Relaxed structures: SrFe2P2

Films of SrFe2P2 with (101) faces were cut to different thicknesses. Each has the bulk's composition, and bare surfaces. The in-plane lattice was held at the bulk's, and all atoms relaxed.

SrFe2P2 (I4/mmm), relaxed in PBEsol:
{"group": "I4/mmm", "cell": {"a": 3.777, "c": 11.054}, "sites": [["Fe", "4d", 0, 0.5, 0.25], ["P", "4e", 0, 0, 0.3472], ["Sr", "2a", 0, 0, 0]]}

The (101) surface of SrFe2P2 (I4/mmm), 3.6 Å film, spin-polarized, relaxed in PBEsol:
5
Lattice="3.7772 0 0 -1.8886 5.8411 0 0 0 15.4823" pbc="T T F"
P 0 5.021 6.451
Fe 1.889 4.058 6.993
Sr 0 1.222 7.741
Fe 0 4.226 8.489
P 1.889 3.264 9.031

The (101) surface of SrFe2P2 (I4/mmm), 7.1 Å film, spin-polarized, relaxed in PBEsol:
10
Lattice="3.7772 0 0 -1.8886 5.8411 0 0 0 19.0567" pbc="T T F"
P 0 4.757 6.489
Fe 1.889 3.899 7.051
Sr 0 1.201 7.528
Fe 0 4.377 8.681
P 1.889 3.348 9.125
P 1.889 0.317 9.931
Fe 1.889 5.129 10.376
Sr 0 2.464 11.529
Fe 0 5.607 12.006
P 1.889 4.749 12.567

The (101) surface of SrFe2P2 (I4/mmm), 10.7 Å film, spin-polarized, relaxed in PBEsol:
15
Lattice="3.7772 0 0 -1.8886 5.8411 0 0 0 22.6312" pbc="T T F"
P 0 4.909 6.474
Fe 1.889 4.007 6.989
Sr 0 1.234 7.609
Fe 0 4.431 8.64
P 1.889 3.382 9.039
P 1.889 0.228 10.067
Fe 1.889 5.055 10.424
Sr 0 2.443 11.316
Fe 0 5.673 12.207
P 1.889 4.659 12.564
P 1.889 1.505 13.592
Fe 0 0.456 13.991
Sr 0 3.653 15.022
Fe 1.889 0.88 15.642
P 1.889 5.819 16.157
